Ta2VN3 (P63/mmc)

This crystal was modelled from Ta2NbN3 (P63/mmc; itself made from TaN by substitution) by replacing Nb by V.

How was it computed?
Structure relaxed by r2SCAN in our DFT code. Relaxed separately: the hybrid HSE06 (our DFT code).

Computing times, on virtual CPUs of a shared Intel Xeon server
Method | k-points | One run
r2SCAN (our DFT code) | 12×12×2 | 74 s on 1 CPU
r2SCAN+SOC (our DFT code) | 12×12×2 | 2.9 min on 1 CPU
HSE06 (our DFT code) | 11×11×2 | 1.8 min on 4 CPUs
PBEsol+DMFT (w2dynamics) | 16×16×2 | not given
One run is the wall time to compute the 12-atom cell from scratch, at fixed geometry with those k-points, plus any analysis of its bands, orbitals and charges, which differs between methods. DMFT's k-points and times are for primitive cells, which can have fewer atoms, and one run covers its bands and all the iterations of its loop.

The resistivity is only the part that phonons cause in a perfect, ordered crystal, by the Boltzmann equation with harmonic phonons and no thermal expansion. In tests, half of 74 compounds measured 1.1 to 2 times r2SCAN's value, or 1.2 to 2.1 times PBEsol's, in part from their defects. A quarter measured more, carbides often several times as much, and a few about a third less than was computed. Spin-orbit coupling is left out, and can matter with Ta: in tests with Ta, W, Re, Ir and Pt, leaving it out put the resistivity 4 to 36% low. The mean over directions is the inverse of the mean conductivity, and is near a polycrystal's value. HSE06 tends to make a metal's bands too wide and its moments too large, so a GGA is often nearer to measurement.

Where are the atoms?
{"space_group": "P63/mmc (No. 194)", "abc_angstrom": [2.868, 2.868, 16.984], "angles": [90, 90, 120], "sites": [["N", "2d", 0.6667, 0.3333, 0.25], ["N", "4f", 0.3333, 0.6667, 0.0762], ["V", "2a", 0, 0, 0], ["Ta", "4e", 0, 0, 0.1627]]}

What does the calculation predict?
Property | r2SCAN | HSE06
Formation energy (eV/atom) | −1.085 | −0.999
Volume per atom (Å³) | 10.08 | 9.95
Resistivity from phonons at 300 K (mean over directions), in μΩ cm | 63.3 | n/a

It has no band gap in r2SCAN, and the states at the Fermi level are mainly V d and Ta d. It has none in HSE06 either. PBEsol in our DFT code disagrees on the resistivity from phonons at 300 K (mean over directions), giving 41.4 μΩ cm. LDA in the program Quantum ESPRESSO disagrees on the formation energy, giving −1.380 eV/atom. Dynamical mean-field theory (PBEsol+DMFT in w2dynamics; U = 5.8 eV and J = 0.64 eV on V d; a static U of 6 eV on N p) describes the paramagnet at 600 K. Such results depend on U and J, and some true Mott insulators stay metals. The paramagnet is a Fermi liquid. It has a mass enhancement of 1.5 and no large unscreened d moment.

What is known of its stability?
At 0 K, r2SCAN finds no imaginary vibration in a supercell of 600 atoms, though the machine-learned potential PET-MAD-S 1.6 finds it unstable, with imaginary vibration in a supercell of 48 atoms (down to 119i cm⁻¹).